Mn2RhCoAs2 (Pm)

The starting structure is Materials Project mp-1221966.

Method
VASP relaxed the atoms and the lattice in PBE, with PBE PAW potentials (Mn_pv, Co, As, Rh_pv), a 520 eV cutoff, Gaussian smearing of 0.1 eV and 4×7×3 k-points along the computed cell's own vectors. The spins are collinear and spin–orbit coupling is left out, so no moment has an orbital part. An atom's moment is the part within a sphere round it, so the atoms' moments needn't add up to the cell's. In a test, such moments on V to Ni lay typically 0.2 to 0.4 μB from measured ordered moments. In a test, a search of spin orders like the one below ended with antiparallel spins for three in four known antiferromagnets, and with parallel ones for seven in eight ferromagnets.

Computing times, on virtual CPUs of a shared Intel Xeon server
Method | k-points | Work | Runs | Total CPU time
PBE (VASP) | 4×7×3 | 1 cell of 18 atoms, relaxed | 5 | 3.6 h
A total includes any relaxation, mostly from another method's geometry, and further runs for band edges, spin states, other properties or references, whose cells and meshes can differ.

The PBE formation energy is against the pure elements, each relaxed by the same method, and has no fitted corrections. In a test on known compounds, such values lay typically 0.05 eV per atom from measured enthalpies, and over 0.18 in one case of ten. It doesn't show whether the crystal is stable against other compounds.

Results
Property | Method and value
Net spin moment of the 18-atom cell | PBE gives 19.05 μB
Formation energy | PBE gives −0.288 eV/atom
Volume | PBE gives 13.87 Å³ per atom

In PBE the state given has parallel spins, and no gap or one of under 0.1 eV. Its spins started with sizes of 4 μB on Mn and 2.5 μB on Co. The crystal was first relaxed from a start with parallel spins, and two other patterns of signs were then tried at that geometry. The first state is the one given. The nearest other had antiparallel spins that don't cancel, with a net moment of 6.82 μB for this cell, and lay 82 meV per atom of Mn above it. An order that wasn't tried may lie lower. The relaxation kept the symmetry of the atoms and their starting spins. Any distortions of under 0.02 Å were then averaged out.

Structure
The crystal is monoclinic, Pm (No. 6), with a = 6.258 Å, b = 3.625 Å, c = 11.004 Å, β = 90.6°. These and the sites are of the conventional cell, and the computed one has 18 atoms.

Element | Site | Position | Spin moment in PBE (μB)
Mn | 1b | 0.5895, 1/2, 0.0033 | 3.42
Mn | 1b | 0.0887, 1/2, 0.4970 | 3.20
Mn | 1b | 0.2093, 1/2, 0.2097 | 3.20
Mn | 1b | 0.6993, 1/2, 0.6977 | 3.36
Mn | 1b | 0.7027, 1/2, 0.2980 | 3.18
Mn | 1b | 0.2042, 1/2, 0.7971 | 3.28
Co | 1a | 0.2657, 0, 0.0043 | −0.14
Co | 1a | 0.7537, 0, 0.4947 | −0.10
Co | 1a | 0.3705, 0, 0.3709 | −0.08
As | 1a | 0.0024, 0, 0.3399 | −0.09
As | 1a | 0.4900, 0, 0.8382 | −0.10
As | 1a | 0.4919, 0, 0.1723 | −0.09
As | 1a | 0.9878, 0, 0.6587 | −0.10
As | 1b | 0.0243, 1/2, 0.0020 | −0.06
As | 1b | 0.5041, 1/2, 0.4893 | −0.06
Rh | 1a | 0.8727, 0, 0.8688 | −0.03
Rh | 1a | 0.8732, 0, 0.1313 | −0.02
Rh | 1a | 0.3699, 0, 0.6267 | −0.02